Relaxed structures: ScGe2SbTe5

One point defect at a time was put into ScGe2SbTe5: Ge vacancy (site 2 of 2); Sc-on-Ge antisite (site 2 of 2). The perfect cell has 36 atoms. Its lattice was held, and the atoms relaxed.

A neutral Ge vacancy (site 2 of 2) in ScGe2SbTe5 (P3m1), 36-atom cell, relaxed in rev-vdW-DF2 (VASP):
{"group": "P3m1", "cell": {"a": 8.43, "c": 17.05}, "sites": [["Ge", "1b", "1/3", "2/3", 0.9075], ["Ge", "3d", 0.3273, 0.1636, 0.9032], ["Ge", "3d", 0.503, 0.0061, 0.1105], ["Sb", "1c", "2/3", "1/3", 0.3033], ["Sb", "3d", 0.1671, 0.3341, 0.3285], ["Sc", "1c", "2/3", "1/3", 0.6825], ["Sc", "3d", 0.168, 0.3359, 0.6809], ["Te", "1a", 0, 0, 0.4283], ["Te", "1a", 0, 0, 0.7808], ["Te", "1b", "1/3", "2/3", 0.1982], ["Te", "1b", "1/3", "2/3", 0.5874], ["Te", "1c", "2/3", "1/3", 0.9919], ["Te", "3d", 0.0007, 0.5004, 0.7812], ["Te", "3d", 0.1655, 0.331, 0.9951], ["Te", "3d", 0.3238, 0.1619, 0.1955], ["Te", "3d", 0.334, 0.167, 0.5888], ["Te", "3d", 0.5054, 0.0108, 0.4219]]}

A neutral Sc-on-Ge antisite (site 2 of 2) in ScGe2SbTe5 (P3m1), 36-atom cell, relaxed in rev-vdW-DF2 (VASP):
{"group": "P3m1", "cell": {"a": 8.43, "c": 17.05}, "sites": [["Ge", "1b", "1/3", "2/3", 0.8823], ["Ge", "3d", 0.3325, 0.1662, 0.9016], ["Ge", "3d", 0.5009, 0.0019, 0.1071], ["Sb", "1c", "2/3", "1/3", 0.3284], ["Sb", "3d", 0.1663, 0.3326, 0.3263], ["Sc", "1a", 0, 0, 0.0893], ["Sc", "1c", "2/3", "1/3", 0.6785], ["Sc", "3d", 0.1663, 0.3326, 0.6824], ["Te", "1a", 0, 0, 0.426], ["Te", "1a", 0, 0, 0.7865], ["Te", "1b", "1/3", "2/3", 0.1988], ["Te", "1b", "1/3", "2/3", 0.5916], ["Te", "1c", "2/3", "1/3", 0.994], ["Te", "3d", 0.1664, 0.3328, 0.994], ["Te", "3d", 0.3244, 0.1622, 0.1937], ["Te", "3d", 0.3321, 0.1661, 0.5904], ["Te", "3d", 0.5007, 0.0015, 0.4257], ["Te", "3d", 0.5014, 0.0029, 0.7871]]}
